Relaxed structures: La3In2

Biaxial strain was applied to La3In2 in the (010) plane. Positive strain is tensile. The atoms and the rest of the lattice relaxed, so that the only stress is the imposed one.

La3In2 (Immm), relaxed in r2SCAN+SOC (our DFT code):
{"group": "Immm", "cell": {"a": 5.324, "b": 7.436, "c": 8.131}, "sites": [["In", "4h", 0, 0.1988, 0.5], ["La", "2a", 0, 0, 0], ["La", "4j", 0, 0.5, 0.1933]]}

La3In2 (Immm), relaxed in HSEsol+SOC (our DFT code):
{"group": "Immm", "cell": {"a": 5.275, "b": 7.345, "c": 8.01}, "sites": [["In", "4h", 0, 0.1988, 0.5], ["La", "2a", 0, 0, 0], ["La", "4j", 0, 0.5, 0.1924]]}

La3In2 (Immm), relaxed in BLYP (SIESTA) (doubtful: it relaxed to a cell whose proportions differ from the given one's by over 8%):
{"group": "Immm", "cell": {"a": 5.272, "b": 7.492, "c": 8.968}, "sites": [["In", "4h", 0, 0.2086, 0.5], ["La", "2a", 0, 0, 0], ["La", "4j", 0, 0.5, 0.1919]]}

La3In2 (Immm), -1.2% biaxial strain in the (010) plane, relaxed in r2SCAN (our DFT code):
{"group": "Immm", "cell": {"a": 5.264, "b": 7.507, "c": 8.028}, "sites": [["In", "4h", 0, 0.1975, 0.5], ["La", "2a", 0, 0, 0], ["La", "4j", 0, 0.5, 0.1951]]}

La3In2 (Immm), -1.2% biaxial strain in the (010) plane, relaxed in PBEsol (our DFT code):
{"group": "Immm", "cell": {"a": 5.194, "b": 7.452, "c": 7.765}, "sites": [["In", "4h", 0, 0.1967, 0.5], ["La", "2a", 0, 0, 0], ["La", "4j", 0, 0.5, 0.1962]]}

La3In2 (Immm), -1.2% biaxial strain in the (010) plane, relaxed in r2SCAN+SOC (our DFT code):
{"group": "Immm", "cell": {"a": 5.26, "b": 7.502, "c": 8.034}, "sites": [["In", "4h", 0, 0.1975, 0.5], ["La", "2a", 0, 0, 0], ["La", "4j", 0, 0.5, 0.1951]]}

La3In2 (Immm), -1.2% biaxial strain in the (010) plane, relaxed in HSE06 (our DFT code):
{"group": "Immm", "cell": {"a": 5.247, "b": 7.446, "c": 8.16}, "sites": [["In", "4h", 0, 0.2, 0.5], ["La", "2a", 0, 0, 0], ["La", "4j", 0, 0.5, 0.1921]]}

La3In2 (Immm), -1.2% biaxial strain in the (010) plane, relaxed in HSEsol+SOC (our DFT code):
{"group": "Immm", "cell": {"a": 5.211, "b": 7.403, "c": 7.914}, "sites": [["In", "4h", 0, 0.1977, 0.5], ["La", "2a", 0, 0, 0], ["La", "4j", 0, 0.5, 0.1939]]}

La3In2 (Immm), -1.2% biaxial strain in the (010) plane, relaxed in BLYP (SIESTA) (doubtful: it relaxed to a cell whose proportions differ from the given one's by over 8%):
{"group": "Immm", "cell": {"a": 5.209, "b": 7.571, "c": 8.859}, "sites": [["In", "4h", 0, 0.208, 0.5], ["La", "2a", 0, 0, 0], ["La", "4j", 0, 0.5, 0.1921]]}

La3In2 (Immm), -2.4% biaxial strain in the (010) plane, relaxed in r2SCAN (our DFT code):
{"group": "Immm", "cell": {"a": 5.2, "b": 7.574, "c": 7.93}, "sites": [["In", "4h", 0, 0.1962, 0.5], ["La", "2a", 0, 0, 0], ["La", "4j", 0, 0.5, 0.1971]]}

La3In2 (Immm), -2.4% biaxial strain in the (010) plane, relaxed in PBEsol (our DFT code):
{"group": "Immm", "cell": {"a": 5.13, "b": 7.526, "c": 7.671}, "sites": [["In", "4h", 0, 0.1953, 0.5], ["La", "2a", 0, 0, 0], ["La", "4j", 0, 0.5, 0.1986]]}

La3In2 (Immm), -2.4% biaxial strain in the (010) plane, relaxed in r2SCAN+SOC (our DFT code):
{"group": "Immm", "cell": {"a": 5.196, "b": 7.57, "c": 7.936}, "sites": [["In", "4h", 0, 0.1963, 0.5], ["La", "2a", 0, 0, 0], ["La", "4j", 0, 0.5, 0.197]]}

La3In2 (Immm), -2.4% biaxial strain in the (010) plane, relaxed in HSE06 (our DFT code):
{"group": "Immm", "cell": {"a": 5.183, "b": 7.505, "c": 8.061}, "sites": [["In", "4h", 0, 0.199, 0.5], ["La", "2a", 0, 0, 0], ["La", "4j", 0, 0.5, 0.1934]]}

La3In2 (Immm), -2.4% biaxial strain in the (010) plane, relaxed in HSEsol+SOC (our DFT code):
{"group": "Immm", "cell": {"a": 5.148, "b": 7.465, "c": 7.818}, "sites": [["In", "4h", 0, 0.1966, 0.5], ["La", "2a", 0, 0, 0], ["La", "4j", 0, 0.5, 0.1955]]}

La3In2 (Immm), -2.4% biaxial strain in the (010) plane, relaxed in BLYP (SIESTA) (doubtful: it relaxed to a cell whose proportions differ from the given one's by over 8%):
{"group": "Immm", "cell": {"a": 5.146, "b": 7.642, "c": 8.751}, "sites": [["In", "4h", 0, 0.2073, 0.5], ["La", "2a", 0, 0, 0], ["La", "4j", 0, 0.5, 0.1924]]}

La3In2 (Immm), -3.6% biaxial strain in the (010) plane, relaxed in r2SCAN (our DFT code):
{"group": "Immm", "cell": {"a": 5.136, "b": 7.645, "c": 7.833}, "sites": [["In", "4h", 0, 0.195, 0.5], ["La", "2a", 0, 0, 0], ["La", "4j", 0, 0.5, 0.1991]]}

La3In2 (Immm), -3.6% biaxial strain in the (010) plane, relaxed in PBEsol (our DFT code):
{"group": "Immm", "cell": {"a": 5.067, "b": 7.576, "c": 7.603}, "sites": [["In", "4j", 0, 0.5, 0.1939], ["La", "2a", 0, 0, 0], ["La", "4h", 0, 0.2012, 0.5]]}

La3In2 (Immm), -3.6% biaxial strain in the (010) plane, relaxed in r2SCAN+SOC (our DFT code):
{"group": "Immm", "cell": {"a": 5.132, "b": 7.639, "c": 7.838}, "sites": [["In", "4h", 0, 0.1951, 0.5], ["La", "2a", 0, 0, 0], ["La", "4j", 0, 0.5, 0.1991]]}

La3In2 (Immm), -3.6% biaxial strain in the (010) plane, relaxed in HSE06 (our DFT code):
{"group": "Immm", "cell": {"a": 5.12, "b": 7.57, "c": 7.962}, "sites": [["In", "4h", 0, 0.1981, 0.5], ["La", "2a", 0, 0, 0], ["La", "4j", 0, 0.5, 0.1948]]}

La3In2 (Immm), -3.6% biaxial strain in the (010) plane, relaxed in HSEsol+SOC (our DFT code):
{"group": "Immm", "cell": {"a": 5.085, "b": 7.53, "c": 7.722}, "sites": [["In", "4h", 0, 0.1956, 0.5], ["La", "2a", 0, 0, 0], ["La", "4j", 0, 0.5, 0.1972]]}

La3In2 (Immm), -3.6% biaxial strain in the (010) plane, relaxed in BLYP (SIESTA) (doubtful: it relaxed to a cell whose proportions differ from the given one's by over 8%):
{"group": "Immm", "cell": {"a": 5.082, "b": 7.731, "c": 8.644}, "sites": [["In", "4h", 0, 0.2078, 0.5], ["La", "2a", 0, 0, 0], ["La", "4j", 0, 0.5, 0.1919]]}

La3In2 (Immm), -3.6% biaxial strain in the (010) plane, other dimensions held, relaxed in r2SCAN (our DFT code):
{"group": "Immm", "cell": {"a": 5.136, "b": 7.44, "c": 7.833}, "sites": [["In", "4h", 0, 0.1963, 0.5], ["La", "2a", 0, 0, 0], ["La", "4j", 0, 0.5, 0.1977]]}

La3In2 (Immm), -3.6% biaxial strain in the (010) plane, other dimensions held, relaxed in PBEsol (our DFT code):
{"group": "Immm", "cell": {"a": 5.067, "b": 7.382, "c": 7.576}, "sites": [["In", "4h", 0, 0.1954, 0.5], ["La", "2a", 0, 0, 0], ["La", "4j", 0, 0.5, 0.1993]]}

La3In2 (Immm), -3.6% biaxial strain in the (010) plane, other dimensions held, relaxed in r2SCAN+SOC (our DFT code):
{"group": "Immm", "cell": {"a": 5.132, "b": 7.436, "c": 7.838}, "sites": [["In", "4h", 0, 0.1964, 0.5], ["La", "2a", 0, 0, 0], ["La", "4j", 0, 0.5, 0.1977]]}

La3In2 (Immm), -3.6% biaxial strain in the (010) plane, other dimensions held, relaxed in HSE06 (our DFT code):
{"group": "Immm", "cell": {"a": 5.12, "b": 7.391, "c": 7.962}, "sites": [["In", "4h", 0, 0.199, 0.5], ["La", "2a", 0, 0, 0], ["La", "4j", 0, 0.5, 0.194]]}

La3In2 (Immm), -3.6% biaxial strain in the (010) plane, other dimensions held, relaxed in HSEsol+SOC (our DFT code):
{"group": "Immm", "cell": {"a": 5.085, "b": 7.345, "c": 7.722}, "sites": [["In", "4h", 0, 0.1966, 0.5], ["La", "2a", 0, 0, 0], ["La", "4j", 0, 0.5, 0.1963]]}

La3In2 (Immm), -3.6% biaxial strain in the (010) plane, other dimensions held, relaxed in BLYP (SIESTA) (doubtful: it relaxed to a cell whose proportions differ from the given one's by over 8%):
{"group": "Immm", "cell": {"a": 5.082, "b": 7.493, "c": 8.644}, "sites": [["In", "4h", 0, 0.2064, 0.5], ["La", "2a", 0, 0, 0], ["La", "4j", 0, 0.5, 0.1941]]}
